Crystal record: Ag3SeS2 (P4/mmm)

Ag3SeS2 was built from Na3SeS2 (C2/m; itself made from NaS by substitution) by replacing Na by Ag.

The geometry is from PBE (VASP, 520 eV cutoff) under symmetry constraints. Values from the machine-learned potential MACE-MPA-0 follow a separate relaxation.

Computing times, on virtual CPUs of a shared server
Method | k-points | One run
PBE (VASP) | 14×14×14 | 5.1 min on 2 CPUs
r2SCAN (VASP) | 14×14×14 | 4.4 min on 6 CPUs
MACE-MPA-0 | n/a | under 1 s on 1 CPU
One run is the wall time to compute the 6-atom cell from scratch, at fixed geometry with those k-points, plus any analysis of its bands, orbitals and charges, which differs between methods.

A machine-learned potential finds that this structure, once disturbed, distorts and gains at least 268 meV per atom. The density of states is a broadened average over interpolated bands, and can be 20% or more from the value at the Fermi level itself. The formation energy's elemental references include the S8 molecule.

Tetragonal, P4/mmm (No. 123), with a = 3.104 Å, c = 11.557 Å
Ag 1a (0, 0, 0), 2g (0, 0, 0.3141)
S 2h (1/2, 1/2, 0.1608)
Se 1d (1/2, 1/2, 1/2)

Formation energy (eV/atom): PBE gives 0.299, MACE-MPA-0 gives 0.279
Volume per atom (Å³): PBE gives 18.55, MACE-MPA-0 gives 18.47
Density of states at E_F (states/eV per atom): PBE gives 0.61

It has no band gap in PBE.

At 0 K, MACE-MPA-0 finds it unstable, with imaginary vibration at the zone centre (down to 88i cm⁻¹). In PBE it is unstable against its elements.